Relaxed structures: PdNiCuIn2

Films of PdNiCuIn2 with (11-20) faces were cut to different thicknesses. Each has the bulk's composition, and bare surfaces. The in-plane lattice was held at the bulk's, and all atoms relaxed.

PdNiCuIn2 (P3m1), relaxed in PBEsol:
{"group": "P3m1", "cell": {"a": 4.291, "c": 5.199}, "sites": [["Cu", "1c", "2/3", "1/3", 0.6564], ["In", "1a", 0, 0, 0.3955], ["In", "1b", "1/3", "2/3", 0.9115], ["Ni", "1a", 0, 0, 0.8846], ["Pd", "1c", "2/3", "1/3", 0.152]]}

The (11-20) surface of PdNiCuIn2 (P3m1), 4.3 Å film, relaxed in r2SCAN:
10
Lattice="5.2308 0 0 0 7.4725 0 0 0 15.1453" pbc="T T F"
In 0.372 1.252 6.143
In 3.183 3.844 6.532
Ni 0.62 3.812 6.709
Pd 4.491 6.174 6.687
Cu 1.796 6.09 6.802
Cu 1.796 2.353 8.343
Ni 0.62 0.076 8.436
Pd 4.491 2.438 8.459
In 3.183 0.108 8.613
In 0.372 4.988 9.002

The (11-20) surface of PdNiCuIn2 (P3m1), 4.3 Å film, relaxed in PBEsol:
10
Lattice="5.1989 0 0 0 7.4318 0 0 0 15.1453" pbc="T T F"
In 0.38 1.235 6.157
In 3.157 3.821 6.532
Ni 0.606 3.795 6.694
Pd 4.465 6.139 6.698
Cu 1.79 6.067 6.798
Cu 1.79 2.351 8.347
Pd 4.465 2.423 8.447
Ni 0.606 0.079 8.451
In 3.157 0.105 8.613
In 0.38 4.951 8.989

The (11-20) surface of PdNiCuIn2 (P3m1), 6.4 Å film, relaxed in r2SCAN:
15
Lattice="5.2308 0 0 0 7.4725 0 0 0 17.2907" pbc="T T F"
In 0.482 1.234 6.362
Ni 0.602 3.773 6.477
In 3.163 3.797 6.554
Pd 4.451 6.225 6.604
Cu 1.797 6.158 6.691
Ni 0.625 0.014 8.645
In 3.172 0.066 8.645
Cu 1.781 2.469 8.645
Pd 4.431 2.455 8.645
In 0.388 4.93 8.645
Cu 1.797 6.158 10.599
In 3.163 3.797 10.737
Pd 4.451 6.225 10.686
Ni 0.602 3.773 10.813
In 0.482 1.234 10.929

The (11-20) surface of PdNiCuIn2 (P3m1), 6.4 Å film, relaxed in PBEsol:
15
Lattice="5.1989 0 0 0 7.4318 0 0 0 17.2907" pbc="T T F"
In 0.48 1.226 6.366
Ni 0.586 3.762 6.474
In 3.138 3.773 6.574
Pd 4.427 6.185 6.618
Cu 1.792 6.13 6.69
Ni 0.606 0.019 8.645
In 3.145 0.062 8.645
Cu 1.776 2.449 8.645
Pd 4.413 2.439 8.645
In 0.408 4.901 8.645
Cu 1.792 6.13 10.6
In 3.138 3.773 10.717
Pd 4.427 6.185 10.672
Ni 0.586 3.762 10.817
In 0.48 1.226 10.925

The (11-20) surface of PdNiCuIn2 (P3m1), 8.6 Å film, relaxed in r2SCAN:
20
Lattice="5.2308 0 0 0 7.4725 0 0 0 19.436" pbc="T T F"
In 0.422 1.28 6.246
Ni 0.586 3.822 6.529
In 3.152 3.816 6.545
Pd 4.47 6.209 6.647
Cu 1.805 6.14 6.713
Ni 0.635 0.008 8.456
Cu 1.794 2.456 8.543
Pd 4.432 2.459 8.559
In 3.177 0.009 8.741
In 0.45 4.937 8.781
In 0.45 1.2 10.655
In 3.177 3.745 10.695
Cu 1.794 6.192 10.893
Pd 4.432 6.195 10.877
Ni 0.635 3.744 10.98
Cu 1.805 2.403 12.723
Pd 4.47 2.473 12.789
Ni 0.586 0.086 12.907
In 3.152 0.08 12.891
In 0.422 5.017 13.19

The (11-20) surface of PdNiCuIn2 (P3m1), 8.6 Å film, relaxed in PBEsol:
20
Lattice="5.1989 0 0 0 7.4318 0 0 0 19.436" pbc="T T F"
In 0.415 1.27 6.256
Ni 0.574 3.807 6.538
In 3.128 3.794 6.563
Cu 1.799 6.114 6.718
Pd 4.443 6.172 6.664
Ni 0.62 0.012 8.462
Cu 1.79 2.438 8.546
Pd 4.414 2.443 8.562
In 3.154 0.005 8.753
In 0.461 4.911 8.784
In 0.461 1.195 10.652
In 3.154 3.721 10.683
Cu 1.79 6.154 10.89
Pd 4.414 6.159 10.874
Ni 0.62 3.727 10.974
Cu 1.799 2.398 12.718
Pd 4.443 2.456 12.772
Ni 0.574 0.091 12.898
In 3.128 0.078 12.873
In 0.415 4.986 13.18
